NbMn4Co (F-43m)

NbMn4Co was derived from NbFe4Co (F-43m) by replacing Fe by Mn.

Method
Structure relaxed by PBEsol in a DFT program. Relaxed separately: the machine-learned potential PET-OMat-S and r2SCAN.

Computing times, on virtual CPUs of a shared Intel Xeon server
Method | k-points | One run
PBEsol | 10×10×10 | 87 s on 1 CPU
r2SCAN | 10×10×10 | 81 s on 1 CPU
HSE06 | 8×8×8 | 1.8 min on 12 CPUs
PET-OMat-S | n/a | under 1 s on 1 CPU
PBEsol+DMFT (w2dynamics) | 16×16×16 | not given
One run is the wall time to compute the 6-atom cell from scratch, at fixed geometry with those k-points, plus any analysis of its bands, orbitals and charges, which differs between methods. DMFT's k-points and times are for primitive cells, which can have fewer atoms, and one run covers its bands and all the iterations of its loop.

The formation energy's elemental references include antiferromagnetic fcc Mn. The density of states is a broadened average over interpolated bands, and can be 20% or more from the value at the Fermi level itself. Bulk NbMn4Co was computed with parallel spins. At its relaxed geometry under PBEsol, one antiparallel start ends within 15 meV per magnetic atom, so the true order is left open.

Structure
The crystal is cubic (F-43m). Its primitive cell in JSON:
{"lattice_angstrom": [[0.0, 3.2693, 3.2693], [3.2693, 0.0, 3.2693], [3.2693, 3.2693, 0.0]], "species": ["Mn", "Mn", "Mn", "Mn", "Co", "Nb"], "fractional": [[0.3773, 0.868, 0.3773], [0.3773, 0.3773, 0.868], [0.3773, 0.3773, 0.3773], [0.868, 0.3773, 0.3773], [0.75, 0.75, 0.75], [0.0, 0.0, 0.0]]}

Properties
Property | Method and value
Formation energy (eV/atom) | PBEsol gives −0.040, PET-OMat-S gives −0.013
Spin moment per atom (μB) | PBEsol gives 0.04, r2SCAN gives 1.72
Volume per atom (Å³) | PBEsol gives 11.65, PET-OMat-S gives 12.10
Bulk modulus (GPa) | PBEsol gives 261, PET-OMat-S gives 219
Density of states at E_F (states/eV per atom) | PBEsol gives 0.85, r2SCAN gives 0.71
Shear modulus (GPa) | PBEsol gives 112, PET-OMat-S gives 76

It has no band gap in PBEsol, and the states at the Fermi level are mainly Mn d and Co d. Dynamical mean-field theory (PBEsol+DMFT in w2dynamics; U = 7.3 eV and J = 0.88 eV on Co d; U = 6 eV and J = 0.76 eV on Mn d; U = 3 eV and J = 0.48 eV on Nb d) describes the paramagnet at 600 K. Such results depend on U and J. The paramagnet is a Fermi liquid. It has a mass enhancement of 1.6 and no large unscreened d moment.

Stability
At 0 K, PBEsol finds no imaginary vibration at the zone centre.